Computed properties of PtIrSi (Pm)

This crystal was modelled from PtPdSi (Pm; itself made from Pd2Si by substitution) by replacing Pd by Ir.

VASP relaxed the cell in PBEsol, with PBE PAW potentials (Si, Ir, Pt), a 450 eV cutoff, Gaussian smearing of 0.1 eV. A copy was also relaxed with the machine-learned potential MACE-MPA-0.

Computing times, on virtual CPUs of a shared server
Method | k-points | One run
PBEsol (VASP) | 6×10×6 | 2.5 min on 2 CPUs
r2SCAN (VASP) | 6×10×6 | 3.9 min on 8 CPUs
MACE-MPA-0 | n/a | under 1 s on 1 CPU
One run is the wall time to compute the 9-atom cell from scratch, at fixed geometry with those k-points, plus any analysis of its bands, orbitals and charges, which differs between methods.

The density of states is a broadened average over interpolated bands, and can be 20% or more from the value at the Fermi level itself.

The crystal is monoclinic, Pm (No. 6), with a = 6.149 Å, b = 3.727 Å, c = 6.152 Å, β = 114.5°. Its sites are Si 1a (0.369, 0, 0.673), 1a (0.662, 0, 0.349), 1b (0.006, 1/2, 0.007); Ir 1a (0.260, 0, 0.265), 1a (0.751, 0, 0.010), 1b (0.611, 1/2, 0.628); Pt 1a (0.017, 0, 0.730), 1b (0.937, 1/2, 0.376), 1b (0.387, 1/2, 0.961).

At 0 K, MACE-MPA-0 finds it unstable, with imaginary vibration in a supercell of 72 atoms (down to 41i cm⁻¹).

Method | Formation energy (eV/atom) | Volume per atom (Å³) | Bulk modulus (GPa) | Density of states at E_F (states/eV per atom)
PBEsol | −0.500 | 14.26 | n/a | 0.59
MACE-MPA-0 | −0.486 | 14.41 | 228 | n/a

It has no band gap in PBEsol, and the states at the Fermi level are mainly Ir d and Pt d.